Sb2Si3S9 (P63/m)

This crystal was built from Bi2Si3O9 (P63/m) by replacing O by S, then replacing Bi by Sb.

How was it computed?
We optimised the atoms and lattice with plane-wave HSE06 in VASP, keeping the symmetry. For comparison we relaxed it with r2SCAN (VASP) and the machine-learned potential PET-MAD-S 1.6.

Computing times, on virtual CPUs of a shared AMD EPYC server
Method | k-points | One run
HSE06 (VASP) | 2×2×2 | 9 min on 16 CPUs
r2SCAN (VASP) | 3×3×2 | 3.4 min on 4 CPUs
LAK (VASP) | 3×3×2 | 14 min on 2 CPUs
DSH (VASP) | 2×2×1 | 3.5 min on 8 CPUs
PET-MAD-S 1.6 | n/a | under 1 s on 1 CPU
One run is the wall time to compute the 28-atom cell from scratch, at fixed geometry with those k-points, plus any analysis of its bands, orbitals and charges, which differs between methods. One run of DSH (VASP) leaves out the run for its permittivity. Semilocal runs correct the energies, forces and stresses of HSE06 (VASP) for a coarse k-mesh, and a single run's time leaves them out.

Spin-orbit coupling is left out of the properties listed below, though the crystal holds Sb. The formation energy's elemental references include the S8 molecule. The HSE06 k-mesh is coarse, which can put its gap about 0.05 eV off.

Where are the atoms?
data_Sb2Si3S9
_symmetry_space_group_name_H-M 'P63/m'
_symmetry_Int_Tables_number 176
_cell_length_a 8.449
_cell_length_b 8.449
_cell_length_c 12.447
_cell_angle_alpha 90
_cell_angle_beta 90
_cell_angle_gamma 120
loop_
_atom_site_label
_atom_site_fract_x
_atom_site_fract_y
_atom_site_fract_z
S1 0.2166 0.2822 0.25
S2 0.4064 0.0605 0.1063
Si1 0.2737 0.0652 0.25
Sb1 0.6667 0.3333 0.0265

What does the calculation predict?
Property | HSE06 | r2SCAN | PET-MAD-S 1.6
Band gap (eV) | 2.88 | 2.33 | n/a
Formation energy (eV/atom) | −0.440 | −0.493 | −0.514
Volume per atom (Å³) | 27.48 | 26.76 | 26.96
Bulk modulus (GPa) | n/a | n/a | 18
Harmonic-mean electron mass (m_e) | n/a | 0.592 | n/a
Harmonic-mean hole mass (m_e) | n/a | 1.94 | n/a

In HSE06 the valence edge is mainly S p. PBEsol in the program VASP disagrees on the harmonic-mean hole mass, giving 3.10 m_e.

What is known of its stability?
At 0 K, PET-MAD-S 1.6 finds no imaginary vibration at the zone centre.